Relaxed structures: WAlO4

In WAlO4, one W atom in 4 was replaced by Na, Zr or Cd. All runs used one cell of 24 atoms, in which the atoms and the lattice relaxed.

Na substituting for W in WAlO4 (Cmmm), 1 in 4, relaxed in r2SCAN (VASP):
{"group": "Immm", "cell": {"a": 6.355, "b": 6.559, "c": 11.798}, "sites": [["Al", "4i", 0, 0, 0.1264], ["Al", "4i", 0, 0, 0.374], ["Na", "2d", 0, 0.5, 0], ["O", "4e", 0.1935, 0, 0], ["O", "4f", 0.1663, 0, 0.5], ["O", "8l", 0, 0.287, 0.1414], ["O", "8l", 0, 0.3071, 0.3774], ["O", "8m", 0.1958, 0, 0.25], ["W", "2b", 0, 0.5, 0.5], ["W", "4j", 0, 0.5, 0.2371]]}

Na substituting for W in WAlO4 (Cmmm), 1 in 4, relaxed in PBEsol (VASP):
{"group": "Immm", "cell": {"a": 6.364, "b": 6.576, "c": 11.801}, "sites": [["Al", "4i", 0, 0, 0.1263], ["Al", "4i", 0, 0, 0.3735], ["Na", "2d", 0, 0.5, 0], ["O", "4e", 0.194, 0, 0], ["O", "4f", 0.1659, 0, 0.5], ["O", "8l", 0, 0.2869, 0.1424], ["O", "8l", 0, 0.3073, 0.3776], ["O", "8m", 0.1963, 0, 0.2496], ["W", "2b", 0, 0.5, 0.5], ["W", "4j", 0, 0.5, 0.2383]]}

Zr substituting for W in WAlO4 (Cmmm), 1 in 4, relaxed in r2SCAN (VASP):
24
Lattice="6.3778 0 0 0 -6.5895 0 -3.1889 -3.2948 -5.8548" pbc="T T T"
O 3.175 -7.874 -5.823
O 3.175 -5.295 -5.823
Al 3.175 -3.29 -5.786
Zr -0.014 -3.29 -4.5
O -2.014 -3.29 -4.384
O 1.986 -3.29 -4.384
O -1.271 -6.585 -4.336
O 1.243 -6.585 -4.336
W 3.175 -6.585 -4.236
Al 3.175 -3.29 -2.968
O 3.175 -8.044 -2.909
Al -0.014 -6.585 -2.877
O 3.175 -5.125 -2.909
O -0.014 -4.645 -2.762
O -0.014 -1.934 -2.762
W 3.175 -6.585 -1.593
O 1.91 -3.29 -1.455
O 4.44 -3.29 -1.455
O 1.247 -6.585 -1.45
O 5.103 -6.585 -1.45
W -0.014 -3.29 -1.447
O 3.175 -5.185 -0.115
O 3.175 -1.394 -0.115
Al 3.175 -3.29 -0.042

Zr substituting for W in WAlO4 (Cmmm), 1 in 4, relaxed in PBEsol (VASP):
24
Lattice="6.3832 0 0 0 -6.6012 -0.0001 -3.1916 -3.3006 -5.8407" pbc="T T T"
O 3.177 -7.888 -5.807
O 3.177 -5.305 -5.807
Al 3.177 -3.296 -5.772
Zr -0.014 -3.296 -4.493
O -2.011 -3.296 -4.369
O 1.982 -3.296 -4.369
O -1.275 -6.596 -4.33
O 1.246 -6.596 -4.33
W 3.177 -6.596 -4.233
Al 3.177 -3.296 -2.955
O 3.177 -8.051 -2.904
Al -0.014 -6.596 -2.873
O 3.177 -5.141 -2.904
O -0.014 -4.652 -2.758
O -0.014 -1.94 -2.758
W 3.177 -6.596 -1.583
O 1.249 -6.596 -1.447
O 5.106 -6.596 -1.447
W -0.014 -3.296 -1.445
O 1.909 -3.296 -1.449
O 4.446 -3.296 -1.449
O 3.177 -5.195 -0.115
O 3.177 -1.396 -0.115
Al 3.177 -3.296 -0.037

Cd substituting for W in WAlO4 (Cmmm), 1 in 4, relaxed in r2SCAN (VASP):
{"group": "Immm", "cell": {"a": 6.384, "b": 6.616, "c": 11.899}, "sites": [["Al", "4i", 0, 0, 0.13], ["Al", "4i", 0, 0, 0.3828], ["Cd", "2d", 0, 0.5, 0], ["O", "4e", 0.193, 0, 0], ["O", "4f", 0.1809, 0, 0.5], ["O", "8l", 0, 0.2815, 0.1497], ["O", "8l", 0, 0.3079, 0.3793], ["O", "8m", 0.1972, 0, 0.2525], ["W", "2b", 0, 0.5, 0.5], ["W", "4j", 0, 0.5, 0.2425]]}

Cd substituting for W in WAlO4 (Cmmm), 1 in 4, relaxed in PBEsol (VASP):
{"group": "Immm", "cell": {"a": 6.385, "b": 6.638, "c": 11.872}, "sites": [["Al", "4i", 0, 0, 0.1295], ["Al", "4i", 0, 0, 0.382], ["Cd", "2d", 0, 0.5, 0], ["O", "4e", 0.1934, 0, 0], ["O", "4f", 0.1814, 0, 0.5], ["O", "8l", 0, 0.2815, 0.15], ["O", "8l", 0, 0.3079, 0.3793], ["O", "8m", 0.1973, 0, 0.2522], ["W", "2b", 0, 0.5, 0.5], ["W", "4j", 0, 0.5, 0.243]]}
